Relaxed structures: Ni2TlSe2

Films of Ni2TlSe2 with (101) faces were cut to different thicknesses. Each has the bulk's composition, and bare surfaces. Indices refer to the conventional cell of the ordered crystal (I4/mmm). The in-plane lattice was held at the bulk's, and all atoms relaxed.

Ni2TlSe2 (I4/mmm), relaxed in PBEsol (Quantum ESPRESSO):
{"group": "I4/mmm", "cell": {"a": 3.801, "c": 13.157}, "sites": [["Ni", "4d", 0, 0.5, 0.25], ["Se", "4e", 0, 0, 0.3538], ["Tl", "2a", 0, 0, 0]]}

The (101) surface of Ni2TlSe2 (I4/mmm), 3.7 Å film, relaxed in PBEsol (Quantum ESPRESSO):
5
Lattice="3.7997 0 0 -1.8998 6.8485 0 0 0 15.5863" pbc="T T F"
Se 1.9 1.364 6.454
Ni 0 2.284 7.087
Tl 1.9 5.79 7.793
Ni 1.9 2.448 8.499
Se 0 3.368 9.133

The (101) surface of Ni2TlSe2 (I4/mmm), 7.3 Å film, relaxed in PBEsol (Quantum ESPRESSO):
10
Lattice="3.7997 0 0 -1.8998 6.8485 0 0 0 19.2425" pbc="T T F"
Se 1.9 1.382 6.389
Ni 0 1.84 7.447
Tl 1.9 5.975 7.751
Ni 1.9 2.168 8.922
Se 0 3.528 8.972
Se 1.9 0.145 10.27
Ni 0 1.505 10.321
Tl 1.9 4.547 11.491
Ni 1.9 1.833 11.795
Se 0 2.291 12.854
